Relaxed structures: Ti3Ni4Ge4

Hydrostatic pressure was applied to Ti3Ni4Ge4. The atoms and the lattice relaxed at each pressure.

Ti3Ni4Ge4 (Immm), at 3 GPa, relaxed in r2SCAN (VASP):
{"group": "Immm", "cell": {"a": 3.756, "b": 6.394, "c": 12.337}, "sites": [["Ge", "4h", 0, 0.1993, 0.5], ["Ge", "4i", 0, 0, 0.213], ["Ni", "8l", 0, 0.2986, 0.3216], ["Ti", "2a", 0, 0, 0], ["Ti", "4j", 0, 0.5, 0.125]]}

Ti3Ni4Ge4 (Immm), at 3 GPa, relaxed in PBEsol (VASP):
{"group": "Immm", "cell": {"a": 3.74, "b": 6.364, "c": 12.289}, "sites": [["Ge", "4h", 0, 0.1996, 0.5], ["Ge", "4i", 0, 0, 0.2137], ["Ni", "8l", 0, 0.2993, 0.3219], ["Ti", "2a", 0, 0, 0], ["Ti", "4j", 0, 0.5, 0.1243]]}

Ti3Ni4Ge4 (Immm), at 6 GPa, relaxed in r2SCAN (VASP):
{"group": "Immm", "cell": {"a": 3.737, "b": 6.356, "c": 12.278}, "sites": [["Ge", "4h", 0, 0.1993, 0.5], ["Ge", "4i", 0, 0, 0.2129], ["Ni", "8l", 0, 0.2986, 0.3217], ["Ti", "2a", 0, 0, 0], ["Ti", "4j", 0, 0.5, 0.1249]]}

Ti3Ni4Ge4 (Immm), at 6 GPa, relaxed in PBEsol (VASP):
{"group": "Immm", "cell": {"a": 3.72, "b": 6.328, "c": 12.231}, "sites": [["Ge", "4h", 0, 0.1996, 0.5], ["Ge", "4i", 0, 0, 0.2135], ["Ni", "8l", 0, 0.2992, 0.322], ["Ti", "2a", 0, 0, 0], ["Ti", "4j", 0, 0.5, 0.1242]]}

Ti3Ni4Ge4 (Immm), at 9 GPa, relaxed in r2SCAN (VASP):
{"group": "Immm", "cell": {"a": 3.718, "b": 6.322, "c": 12.223}, "sites": [["Ge", "4h", 0, 0.1993, 0.5], ["Ge", "4i", 0, 0, 0.2128], ["Ni", "8l", 0, 0.2985, 0.3219], ["Ti", "2a", 0, 0, 0], ["Ti", "4j", 0, 0.5, 0.1247]]}

Ti3Ni4Ge4 (Immm), at 9 GPa, relaxed in PBEsol (VASP):
{"group": "Immm", "cell": {"a": 3.702, "b": 6.294, "c": 12.177}, "sites": [["Ge", "4h", 0, 0.1997, 0.5], ["Ge", "4i", 0, 0, 0.2133], ["Ni", "8l", 0, 0.2991, 0.3221], ["Ti", "2a", 0, 0, 0], ["Ti", "4j", 0, 0.5, 0.1241]]}
